Relaxed structures: Ni2GeSi

Shear strain was applied to Ni2GeSi between [001] and [010]. The strain is the decrease of the right angle between them, in hundredths of a radian. Indices refer to the conventional cell of the ordered crystal (Pmc21). Only the atoms relaxed in the strained cells.

Ni2GeSi (Pmc21), +0.75% shear strain between [001] and [010], relaxed in LDA (VASP):
{"group": "Pm", "cell": {"a": 5.183, "b": 3.362, "c": 5.599, "beta": 90.43}, "sites": [["Ge", "1b", 0.3161, 0.5, 0.1634], ["Ge", "1b", 0.8167, 0.5, 0.8361], ["Ni", "1a", 0.0054, 0, 0.0654], ["Ni", "1a", 0.506, 0, 0.9355], ["Ni", "1b", 0.4902, 0.5, 0.5586], ["Ni", "1b", 0.9906, 0.5, 0.4409], ["Si", "1a", 0.1874, 0, 0.6615], ["Si", "1a", 0.6877, 0, 0.3384]]}

Ni2GeSi (Pmc21), +1.5% shear strain between [001] and [010], relaxed in LDA (VASP):
{"group": "Pm", "cell": {"a": 5.183, "b": 3.362, "c": 5.599, "beta": 90.86}, "sites": [["Ge", "1b", 0.3159, 0.5, 0.1631], ["Ge", "1b", 0.817, 0.5, 0.836], ["Ni", "1a", 0.0051, 0, 0.0659], ["Ni", "1a", 0.5062, 0, 0.9359], ["Ni", "1b", 0.4899, 0.5, 0.5584], ["Ni", "1b", 0.9908, 0.5, 0.4407], ["Si", "1a", 0.1872, 0, 0.6615], ["Si", "1a", 0.6878, 0, 0.3385]]}

Ni2GeSi (Pmc21), +2.25% shear strain between [001] and [010], relaxed in LDA (VASP):
{"group": "Pm", "cell": {"a": 5.183, "b": 3.362, "c": 5.599, "beta": 91.29}, "sites": [["Ge", "1b", 0.3157, 0.5, 0.1628], ["Ge", "1b", 0.8173, 0.5, 0.8358], ["Ni", "1a", 0.0048, 0, 0.0665], ["Ni", "1a", 0.5065, 0, 0.9363], ["Ni", "1b", 0.4897, 0.5, 0.5582], ["Ni", "1b", 0.991, 0.5, 0.4405], ["Si", "1a", 0.1871, 0, 0.6614], ["Si", "1a", 0.688, 0, 0.3385]]}
